Computed properties of InB2N3 (Amm2)

InB2N3 was built from AlB2N3 (Amm2; itself made from BN by substitution) by replacing Al by In.

rVV10: plane-wave DFT, gave the structure

Computing times, on virtual CPUs of a shared Intel Xeon (Granite Rapids) server
Method | k-points | One run
rVV10 | 10×10×4 | 2.1 min on 1 CPU
r2SCAN+rVV10 | 10×10×4 | 3.3 min on 2 CPUs
One run is the wall time to compute the 12-atom cell from scratch, at fixed geometry with those k-points, plus any analysis of its bands, orbitals and charges, which differs between methods.

A machine-learned potential finds that this structure, once disturbed, distorts and gains at least 277 meV per atom. The geometry comes from the rVV10 functional, which tends to make lattice constants too large, by up to about 3%.

data_InB2N3
_symmetry_space_group_name_H-M 'Amm2'
_symmetry_Int_Tables_number 38
_cell_length_a 6.633
_cell_length_b 2.737
_cell_length_c 15.608
_cell_angle_alpha 90
_cell_angle_beta 90
_cell_angle_gamma 90
loop_
_atom_site_label
_atom_site_fract_x
_atom_site_fract_y
_atom_site_fract_z
B1 0 0 0.0111
B2 0.5 0 0.7696
B3 0 0 0.373
B4 0.5 0 0.4081
N1 0 0 0.1025
N2 0.5 0 0.4975
N3 0 0 0.8303
N4 0.5 0 0.2252
N5 0 0 0.4657
N6 0.5 0 0.8614
In1 0.5 0 0.0906
In2 0 0 0.6984

In has 3 N at 2.00 to 2.10 Å; B has 3 N at 1.40 to 1.55 Å.

Method | Formation energy (eV/atom) | Volume per atom (Å³) | Highest TO phonon at Γ (cm⁻¹)
rVV10 | −0.320 | 11.80 | 1388

It has no band gap in rVV10.

At 0 K, rVV10 finds it unstable, with imaginary vibration at the zone centre (down to 152i cm⁻¹).